Relaxed structures: YGa3Te4

In YGa3Te4, every Y atom was replaced by La or Lu. Each began in the structure of YGa3Te4, and the atoms and the lattice relaxed within its symmetry.

LaGa3Te4 (I422), unstable to distortion according to a learned potential, relaxed in PBE (VASP):
{"group": "I422", "cell": {"a": 8.025, "c": 7.041}, "sites": [["Ga", "2b", 0, 0, 0.5], ["Ga", "4c", 0, 0.5, 0], ["La", "2a", 0, 0, 0], ["Te", "8j", 0.192, 0.308, 0.25]]}

LuGa3Te4 (I422), unstable to distortion according to a learned potential, relaxed in PBE (VASP):
{"group": "I422", "cell": {"a": 7.785, "c": 7.067}, "sites": [["Ga", "2b", 0, 0, 0.5], ["Ga", "4c", 0, 0.5, 0], ["Lu", "2a", 0, 0, 0], ["Te", "8j", 0.1974, 0.3026, 0.25]]}
